Relaxed structures: BeZnSn2As4

In BeZnSn2As4, every Zn atom was replaced by Cu, Hg or Pb. Each began in the structure of BeZnSn2As4, and the atoms and the lattice relaxed within its symmetry.

BeZnSn2As4 (I-4), relaxed in PBEsol (ABINIT):
{"group": "I-4", "cell": {"a": 5.702, "c": 11.522}, "sites": [["As", "8g", 0.2086, 0.2358, 0.8805], ["Be", "2a", 0, 0, 0], ["Sn", "2b", 0, 0, 0.5], ["Sn", "2c", 0, 0.5, 0.25], ["Zn", "2d", 0, 0.5, 0.75]]}

BeCuSn2As4 (I-4), relaxed in PBEsol (ABINIT):
{"group": "I-4", "cell": {"a": 5.604, "c": 11.549}, "sites": [["As", "8g", 0.1983, 0.2436, 0.8781], ["Be", "2a", 0, 0, 0], ["Cu", "2d", 0, 0.5, 0.75], ["Sn", "2b", 0, 0, 0.5], ["Sn", "2c", 0, 0.5, 0.25]]}

BeHgSn2As4 (I-4), relaxed in PBEsol (ABINIT):
{"group": "I-4", "cell": {"a": 5.817, "c": 11.742}, "sites": [["As", "8g", 0.2222, 0.2232, 0.8857], ["Be", "2a", 0, 0, 0], ["Hg", "2d", 0, 0.5, 0.75], ["Sn", "2b", 0, 0, 0.5], ["Sn", "2c", 0, 0.5, 0.25]]}

BePbSn2As4 (I-4), unstable to distortion according to a learned potential, relaxed in PBEsol (ABINIT):
{"group": "I-4", "cell": {"a": 6.014, "c": 11.922}, "sites": [["As", "8g", 0.2039, 0.7667, 0.1077], ["Be", "2a", 0, 0, 0], ["Pb", "2d", 0, 0.5, 0.75], ["Sn", "2b", 0, 0, 0.5], ["Sn", "2c", 0, 0.5, 0.25]]}
